Relaxed structures: Mo2Ir3Co3

One point defect at a time was put into Mo2Ir3Co3: Ir-on-Co antisite (site 1 of 3); Co-on-Ir antisite (site 1 of 3). The perfect cell has 32 atoms. Its lattice was held, and the atoms relaxed.

A neutral Ir-on-Co antisite (site 1 of 3) in Mo2Ir3Co3 (Pm), 32-atom cell, spin-polarized, relaxed in r2SCAN:
32
Lattice="-2.6862 4.2652 -4.6272 2.6862 4.2652 4.6272 7.9777 0 -4.6409" pbc="T T T"
Ir 1.395 4.265 -6.91
Co 4.024 4.265 -6.928
Ir 6.678 4.265 -6.859
Ir 4.037 2.129 -5.38
Co 6.637 2.133 -5.358
Ir 4.037 6.401 -5.38
Co 6.637 6.398 -5.358
Ir 0.061 4.265 -4.604
Mo 2.685 4.265 -4.643
Co 5.391 4.265 -4.602
Mo 7.969 4.265 -4.637
Mo 0.045 2.115 -3.053
Ir 2.624 2.136 -3.066
Mo 5.382 2.137 -3.094
Ir 7.951 2.129 -3.071
Mo 0.045 6.416 -3.053
Ir 2.624 6.395 -3.066
Mo 5.382 6.394 -3.094
Ir 7.951 6.401 -3.071
Co 1.378 4.265 -2.283
Ir 4.053 4.265 -2.253
Co 6.707 4.265 -2.301
Ir 1.356 2.158 -0.767
Ir 1.356 6.372 -0.767
Co 4.006 2.144 -0.741
Co 4.006 6.386 -0.741
Co 2.742 4.265 0.031
Mo 5.339 4.265 -0.009
Co 8.068 4.265 0.014
Mo 10.627 4.265 -0.016
Co 4.061 4.265 2.329
Ir 1.388 4.265 2.389

A neutral Ir-on-Co antisite (site 1 of 3) in Mo2Ir3Co3 (Pm), 32-atom cell, spin-polarized, relaxed in PBEsol:
32
Lattice="-2.6665 4.2053 -4.606 2.6665 4.2053 4.606 7.8991 0 -4.6081" pbc="T T T"
Ir 1.348 4.205 -6.872
Co 3.97 4.205 -6.887
Ir 6.584 4.205 -6.814
Ir 4.011 2.098 -5.359
Ir 4.011 6.313 -5.359
Co 6.573 2.102 -5.327
Co 6.573 6.309 -5.327
Ir 0.042 4.205 -4.592
Mo 2.669 4.205 -4.613
Co 5.326 4.205 -4.573
Mo 7.883 4.205 -4.596
Mo 0.043 2.074 -3.05
Mo 5.331 2.109 -3.083
Mo 0.043 6.336 -3.05
Mo 5.331 6.302 -3.083
Ir 2.62 2.11 -3.03
Ir 7.896 2.101 -3.027
Ir 2.62 6.3 -3.03
Ir 7.896 6.31 -3.027
Co 1.338 4.205 -2.291
Co 6.63 4.205 -2.28
Ir 3.986 4.205 -2.223
Ir 9.25 4.205 -2.222
Ir 1.361 2.137 -0.766
Ir 1.361 6.274 -0.766
Co 3.979 2.113 -0.734
Co 3.979 6.297 -0.734
Co 2.708 4.205 0.028
Mo 5.284 4.205 0.005
Co 7.987 4.205 0.021
Mo 10.528 4.205 0.001
Co 4.021 4.205 2.334

A neutral Co-on-Ir antisite (site 1 of 3) in Mo2Ir3Co3 (Pm), 32-atom cell, spin-polarized, relaxed in r2SCAN:
32
Lattice="-2.6862 4.2652 -4.6272 2.6862 4.2652 4.6272 7.9777 0 -4.6409" pbc="T T T"
Mo 5.304 4.265 -9.241
Ir 1.36 4.265 -6.88
Co 4.026 4.265 -6.927
Ir 4.042 2.14 -5.379
Co 6.648 2.148 -5.377
Ir 4.042 6.39 -5.379
Co 6.648 6.382 -5.377
Mo 7.959 4.265 -4.665
Co 0.037 4.265 -4.598
Mo 2.641 4.265 -4.64
Co 5.404 4.265 -4.633
Ir 2.617 2.135 -3.063
Mo 5.38 2.131 -3.089
Ir 7.979 2.117 -3.058
Mo 0.026 2.16 -3.071
Mo 0.026 6.371 -3.071
Ir 2.617 6.395 -3.063
Mo 5.38 6.399 -3.089
Ir 7.979 6.414 -3.058
Co 1.354 4.265 -2.296
Ir 4.051 4.265 -2.253
Co 6.713 4.265 -2.296
Co -1.285 4.265 -2.244
Ir 1.374 2.141 -0.751
Ir 1.374 6.39 -0.751
Co 3.996 2.135 -0.73
Co 3.996 6.396 -0.73
Co 2.739 4.265 0.037
Mo 5.337 4.265 -0.015
Co 8.069 4.265 0.016
Co 4.054 4.265 2.323
Ir 1.404 4.265 2.392

A neutral Co-on-Ir antisite (site 1 of 3) in Mo2Ir3Co3 (Pm), 32-atom cell, spin-polarized, relaxed in PBEsol:
32
Lattice="-2.6665 4.2053 -4.606 2.6665 4.2053 4.606 7.8991 0 -4.6081" pbc="T T T"
Mo 5.242 4.205 -9.186
Co 3.971 4.205 -6.884
Ir 1.316 4.205 -6.834
Ir 4.012 2.115 -5.361
Ir 4.012 6.295 -5.361
Co 6.58 2.116 -5.345
Co 6.58 6.295 -5.345
Co 0.033 4.205 -4.575
Mo 2.611 4.205 -4.605
Co 5.337 4.205 -4.603
Mo 7.862 4.205 -4.64
Mo 0.024 2.136 -3.062
Mo 5.337 2.104 -3.083
Mo 0.024 6.274 -3.062
Mo 5.337 6.307 -3.083
Ir 2.614 2.104 -3.025
Ir 7.925 2.076 -3.016
Ir 2.614 6.307 -3.025
Ir 7.925 6.335 -3.016
Co 1.333 4.205 -2.28
Co 6.637 4.205 -2.282
Co -1.29 4.205 -2.236
Ir 3.985 4.205 -2.226
Ir 9.268 4.205 -2.231
Ir 1.383 2.107 -0.753
Ir 1.383 6.303 -0.753
Co 3.956 2.103 -0.719
Co 3.956 6.307 -0.719
Co 2.706 4.205 0.037
Mo 5.285 4.205 -0.004
Co 7.987 4.205 0.023
Co 4.006 4.205 2.32
